Relaxed structures: LaB6

Hydrostatic pressure was applied to LaB6. The atoms and the lattice relaxed at each pressure.

LaB6 (Pm-3m), relaxed in WC (GPAW):
{"group": "Pm-3m", "cell": {"a": 4.132}, "sites": [["B", "6f", 0.1996, 0.5, 0.5], ["La", "1a", 0, 0, 0]]}

LaB6 (Pm-3m), at 2 GPa, relaxed in r2SCAN (VASP):
{"group": "Pm-3m", "cell": {"a": 4.137}, "sites": [["B", "6f", 0.1998, 0.5, 0.5], ["La", "1a", 0, 0, 0]]}

LaB6 (Pm-3m), at 2 GPa, relaxed in PBEsol (VASP):
{"group": "Pm-3m", "cell": {"a": 4.116}, "sites": [["B", "6f", 0.1994, 0.5, 0.5], ["La", "1a", 0, 0, 0]]}

LaB6 (Pm-3m), at 2 GPa, relaxed in WC (GPAW):
{"group": "Pm-3m", "cell": {"a": 4.117}, "sites": [["B", "6f", 0.1995, 0.5, 0.5], ["La", "1a", 0, 0, 0]]}

LaB6 (Pm-3m), at 2 GPa, relaxed in LDA (CP2K):
{"group": "Pm-3m", "cell": {"a": 4.088}, "sites": [["B", "6f", 0.2001, 0.5, 0.5], ["La", "1a", 0, 0, 0]]}

LaB6 (Pm-3m), at 4 GPa, relaxed in r2SCAN (VASP):
{"group": "Pm-3m", "cell": {"a": 4.123}, "sites": [["B", "6f", 0.1996, 0.5, 0.5], ["La", "1a", 0, 0, 0]]}

LaB6 (Pm-3m), at 4 GPa, relaxed in PBEsol (VASP):
{"group": "Pm-3m", "cell": {"a": 4.102}, "sites": [["B", "6f", 0.1993, 0.5, 0.5], ["La", "1a", 0, 0, 0]]}

LaB6 (Pm-3m), at 4 GPa, relaxed in WC (GPAW):
{"group": "Pm-3m", "cell": {"a": 4.103}, "sites": [["B", "6f", 0.1994, 0.5, 0.5], ["La", "1a", 0, 0, 0]]}

LaB6 (Pm-3m), at 4 GPa, relaxed in LDA (CP2K):
{"group": "Pm-3m", "cell": {"a": 4.074}, "sites": [["B", "6f", 0.2, 0.5, 0.5], ["La", "1a", 0, 0, 0]]}

LaB6 (Pm-3m), at 6 GPa, relaxed in r2SCAN (VASP):
{"group": "Pm-3m", "cell": {"a": 4.109}, "sites": [["B", "6f", 0.1995, 0.5, 0.5], ["La", "1a", 0, 0, 0]]}

LaB6 (Pm-3m), at 6 GPa, relaxed in PBEsol (VASP):
{"group": "Pm-3m", "cell": {"a": 4.088}, "sites": [["B", "6f", 0.1991, 0.5, 0.5], ["La", "1a", 0, 0, 0]]}

LaB6 (Pm-3m), at 6 GPa, relaxed in WC (GPAW):
{"group": "Pm-3m", "cell": {"a": 4.089}, "sites": [["B", "6f", 0.1992, 0.5, 0.5], ["La", "1a", 0, 0, 0]]}

LaB6 (Pm-3m), at 6 GPa, relaxed in LDA (CP2K):
{"group": "Pm-3m", "cell": {"a": 4.061}, "sites": [["B", "6f", 0.1999, 0.5, 0.5], ["La", "1a", 0, 0, 0]]}

LaB6 (Pm-3m), at 8 GPa, relaxed in r2SCAN (VASP):
{"group": "Pm-3m", "cell": {"a": 4.096}, "sites": [["B", "6f", 0.1994, 0.5, 0.5], ["La", "1a", 0, 0, 0]]}

LaB6 (Pm-3m), at 8 GPa, relaxed in PBEsol (VASP):
{"group": "Pm-3m", "cell": {"a": 4.075}, "sites": [["B", "6f", 0.199, 0.5, 0.5], ["La", "1a", 0, 0, 0]]}

LaB6 (Pm-3m), at 8 GPa, relaxed in WC (GPAW):
{"group": "Pm-3m", "cell": {"a": 4.076}, "sites": [["B", "6f", 0.1991, 0.5, 0.5], ["La", "1a", 0, 0, 0]]}

LaB6 (Pm-3m), at 8 GPa, relaxed in LDA (CP2K):
{"group": "Pm-3m", "cell": {"a": 4.048}, "sites": [["B", "6f", 0.1997, 0.5, 0.5], ["La", "1a", 0, 0, 0]]}
